LaZrZn6 (P-6m2)

LaZrZn6 was built from YZrZn6 (P-6m2) by replacing Y by La.

How was it computed?
Structure relaxed by r2SCAN in our DFT code. Also run on that structure: the hybrid HISS+SOC (our DFT code). Relaxed separately: PBEsol (our DFT code) and the machine-learned potential MACE-MPA-0.

Computing times, on virtual CPUs of a shared AMD EPYC server
Method | k-points | One run
r2SCAN (our DFT code) | 8×8×9 | 70 s on 1 CPU
r2SCAN (VASP) | 8×8×9 | not given
PBEsol (our DFT code) | 8×8×9 | 39 s on 1 CPU
OFR2 (VASP) | 8×8×9 | not given
r2SCAN+D3(BJ)-ATM (our DFT code) | 8×8×9 | 2.1 min on 1 CPU
HSE06 (our DFT code) | 7×7×7 | 58 s on 8 CPUs
HISS+SOC (our DFT code) | 7×7×7 | 3.7 min on 16 CPUs
MACE-MPA-0 | n/a | under 1 s on 1 CPU
One run is the wall time to compute the 8-atom cell from scratch, at fixed geometry with those k-points, plus any analysis of its bands, orbitals and charges, which differs between methods.

HISS+SOC tends to make a metal's bands too wide and its moments too large, so a GGA is often nearer to measurement. HISS is a doubly range-separated hybrid on PBE, with exact exchange only at middle range. The density of states is a broadened average over interpolated bands, and can be 20% or more from the value at the Fermi level itself.

Where are the atoms?
The crystal is hexagonal (P-6m2). Its primitive cell in POSCAR format:
LaZrZn6
1.0
6.2561 0 0
-3.1281 5.418 0
0 0 4.323
Zn La Zr
6 1 1
Direct
0.5118 0.4882 0
0.9765 0.4882 0
0.5118 0.0235 0
0.8076 0.1924 0.5
0.3848 0.1924 0.5
0.8076 0.6152 0.5
0 0 0
0.3333 0.6667 0.5

What does the calculation predict?
Property | r2SCAN | PBEsol | HISS+SOC | MACE-MPA-0
Formation energy (eV/atom) | −0.238 | −0.219 | n/a | −0.235
Volume per atom (Å³) | 18.32 | 17.78 | n/a | 18.73
Bulk modulus (GPa) | n/a | 87 | n/a | 68
Density of states at E_F (states/eV per atom) | 0.48 | 0.52 | 0.40 | n/a
Shear modulus (GPa) | n/a | 26 | n/a | 21
Debye temperature from elasticity (K) | n/a | 243 | n/a | 222
Highest phonon at Γ (cm⁻¹) | n/a | 206 | n/a | 175

It has no band gap in r2SCAN, and the states at the Fermi level are mainly Zr d and Zn p. It has none in HSE06 or HISS+SOC either.

What is known of its stability?
At 0 K, PBEsol finds an imaginary vibration in a supercell of 432 atoms, which may only come from too few k-points.